Computed properties of Hf2MoRu (P4/mmm)

This crystal was modelled from Nb2MoRu (P4/mmm) by replacing Nb by Hf.

VASP relaxed the cell in r2SCAN, with PBE PAW potentials (Mo_sv, Ru_pv, Hf_pv), a 500 eV cutoff, Gaussian smearing of 0.1 eV. A copy was also relaxed with PBEsol (Quantum ESPRESSO).

Computing times, on virtual CPUs of a shared Intel Xeon server
Method | k-points | One run
r2SCAN (VASP) | 8×8×11 | not given
PBEsol (Quantum ESPRESSO) | 8×8×11 | 1.9 min on 2 CPUs
LAK (VASP) | 8×8×11 | not given
HSE06 (VASP) | 8×8×10 | not given
HSEsol (VASP) | 8×8×10 | not given
One run is the wall time to compute the 4-atom cell from scratch, at fixed geometry with those k-points, plus any analysis of its bands, orbitals and charges, which differs between methods. HSE06 (VASP) takes its exact exchange from every second k-point along each axis. HSEsol (VASP) takes its exact exchange from every second k-point along each axis.

The thermal expansion is from quasi-harmonic theory to first order, for the perfect crystal. Against 74 measured crystals, r2SCAN's mean coefficient was typically 10% off, and one time in ten 30% or more. PBEsol's was no worse, at 9% and 21%. The phonons were computed in supercells, with k-meshes of their own and a smearing of 0.3 eV. The learned potential's expansion is only a rough guide: typically 10% off PBEsol's, and at times a third or more. A metal's electrons add a small part, which the learned potential leaves out. Against 8 measured crystals, r2SCAN and PBEsol were typically about a fifth too low across the c axis, and a tenth off along it. The c axis is each cell's own axis of highest symmetry.

Property | r2SCAN | PBEsol
Formation energy (eV/atom) | −0.420 | −0.374
Volume per atom (Å³) | 17.35 | 17.00
Mean linear thermal expansion coefficient at 300 K (10⁻⁶/K) | 7.18 | 7.22
Thermal expansion coefficient across the c axis at 300 K (10⁻⁶/K) | 7.75 | 7.38

It has no band gap in r2SCAN, and the states at the Fermi level are mainly Mo d and Hf d. It has none in HSE06 or HSEsol either. VdW-DF2 in the program VASP disagrees on the volume per atom, giving 18.75 Å³.

At 0 K, r2SCAN finds no imaginary vibration at the zone centre.

data_Hf2MoRu
_symmetry_space_group_name_H-M 'P4/mmm'
_symmetry_Int_Tables_number 123
_cell_length_a 4.631
_cell_length_b 4.631
_cell_length_c 3.236
_cell_angle_alpha 90
_cell_angle_beta 90
_cell_angle_gamma 90
loop_
_atom_site_label
_atom_site_fract_x
_atom_site_fract_y
_atom_site_fract_z
Hf1 0 0.5 0.5
Mo1 0 0 0
Ru1 0.5 0.5 0